Relaxed structures: CuBiS2

Hydrostatic pressure was applied to CuBiS2. The atoms and the lattice relaxed at each pressure.

CuBiS2 (P3m1), at 2 GPa, relaxed in PBEsol (VASP):
{"group": "P3m1", "cell": {"a": 3.754, "c": 7.139}, "sites": [["Bi", "1b", "1/3", "2/3", 0.5381], ["Cu", "1a", 0, 0, 0.9871], ["S", "1a", 0, 0, 0.3023], ["S", "1b", "1/3", "2/3", 0.9245]]}

CuBiS2 (P3m1), at 4 GPa, relaxed in PBEsol (VASP):
{"group": "P3m1", "cell": {"a": 3.705, "c": 7.134}, "sites": [["Bi", "1b", "1/3", "2/3", 0.5392], ["Cu", "1a", 0, 0, 0.9881], ["S", "1a", 0, 0, 0.3007], ["S", "1b", "1/3", "2/3", 0.9239]]}

CuBiS2 (P3m1), at 6 GPa, relaxed in PBEsol (VASP):
{"group": "P3m1", "cell": {"a": 3.661, "c": 7.129}, "sites": [["Bi", "1b", "1/3", "2/3", 0.5402], ["Cu", "1a", 0, 0, 0.9893], ["S", "1a", 0, 0, 0.2995], ["S", "1b", "1/3", "2/3", 0.923]]}
